Crystal record: TiMo2RuN4 (P-3m1)

The starting structure is that of MoN (P6_3/mmc), with 1/4 of the Mo replaced by Ti and 1/4 of the Mo replaced by Ru in one ordered arrangement.

Method
Structure relaxed by r2SCAN in our DFT code. Relaxed separately: the hybrid HSE06 (our DFT code), PBEsol (our DFT code) and the machine-learned potential SevenNet-0.

Computing times, on virtual CPUs of a shared Intel Xeon server
Method | k-points | One run
r2SCAN (our DFT code) | 15×15×4 | 56 s on 1 CPU
PBEsol (our DFT code) | 15×15×4 | 63 s on 1 CPU
r2SCAN-L (VASP) | 15×15×4 | not given
r2SCAN+SOC (our DFT code) | 15×15×4 | 3.1 min on 1 CPU
HSE06 (our DFT code) | 12×12×3 | 68 s on 4 CPUs
SevenNet-0 | n/a | under 1 s on 1 CPU
One run is the wall time to compute the 8-atom cell from scratch, at fixed geometry with those k-points, plus any analysis of its bands, orbitals and charges, which differs between methods.

HSE06 tends to make a metal's bands too wide and its moments too large, so a GGA is often nearer to measurement. The density of states is a broadened average over interpolated bands, and can be 20% or more from the value at the Fermi level itself.

Structure
The crystal is trigonal (P-3m1). Its primitive cell in POSCAR format:
TiMo2RuN4
1.0
2.8635 0 0
-1.4318 2.4799 0
0 0 11.1097
N Ti Mo Ru
4 1 2 1
Direct
0.3333 0.6667 0.3742
0.6667 0.3333 0.6258
0.6667 0.3333 0.868
0.3333 0.6667 0.132
0 0 0.5
0 0 0.251
0 0 0.749
0 0 0

Stability
At 0 K, PBEsol finds it unstable against strain.

Properties
Formation energy (eV/atom): r2SCAN gives −0.560, HSE06 gives −0.445, PBEsol gives −0.621, SevenNet-0 gives −0.494
Volume per atom (Å³): r2SCAN gives 9.86, HSE06 gives 9.67, PBEsol gives 9.68, SevenNet-0 gives 10.25
Density of states at E_F (states/eV per atom): r2SCAN gives 0.65, HSE06 gives 0.51, PBEsol gives 0.63
Highest phonon at Γ (cm⁻¹): PBEsol gives 577, SevenNet-0 gives 669

It has no band gap in r2SCAN, and the states at the Fermi level are mainly Ru d and Mo d. It has none in HSE06 either.